Orthorhombic CoNiB from first principles

The starting structure is that of Ni2B (I4/mcm), with 1/2 of the Ni replaced by Co in one ordered arrangement.

Method
The geometry is from PBEsol (VASP, 520 eV cutoff) under symmetry constraints. Values from the machine-learned potential PET-OMat-S follow a separate relaxation.

Computing times, on virtual CPUs of a shared Intel Xeon server
Method | k-points | One run
PBEsol (VASP) | 5×9×9 | 1.7 min on 16 CPUs
PET-OMat-S | n/a | under 1 s on 1 CPU
One run is the wall time to compute the 12-atom cell from scratch, at fixed geometry with those k-points, plus any analysis of its bands, orbitals and charges, which differs between methods.

Bulk CoNiB was computed with parallel spins. At its relaxed geometry under PBEsol, one antiparallel start ends within 15 meV per magnetic atom, so the true order is left open.

Structure
The crystal is orthorhombic (Aem2). Its primitive cell in fractional coordinates:
a, b, c = 6.962, 4.057, 4.057 Å; α, β, γ = 61.5°, 90°, 90°
B 0 0.748 0.748
B 0 0.248 0.248
B 0.5 0.2488 0.2488
B 0.5 0.7488 0.7488
Co 0.751 0.9189 0.4189
Co 0.5802 0.2494 0.7494
Co 0.249 0.4189 0.9189
Co 0.4198 0.7494 0.2494
Ni 0.9145 0.2496 0.7496
Ni 0.7502 0.5854 0.0854
Ni 0.2498 0.0854 0.5854
Ni 0.0855 0.7496 0.2496

Properties
Method | Formation energy (eV/atom) | Spin moment per atom (μB) | Volume per atom (Å³) | Bulk modulus (GPa)
PBEsol | −0.308 | 0.19 | 8.39 | n/a
PET-OMat-S | −0.248 | n/a | 8.68 | 259

It has no band gap in PBEsol, and the states at the Fermi level are mainly Co d and Ni d. In Quantum ESPRESSO, PBEsol converged to another spin state.

Experiment
A sample of this composition has been made, with a cell that fits I4/mcm (Schuch et al., 2021).

Stability
At 0 K, PET-OMat-S finds no imaginary vibration in a supercell of 48 atoms.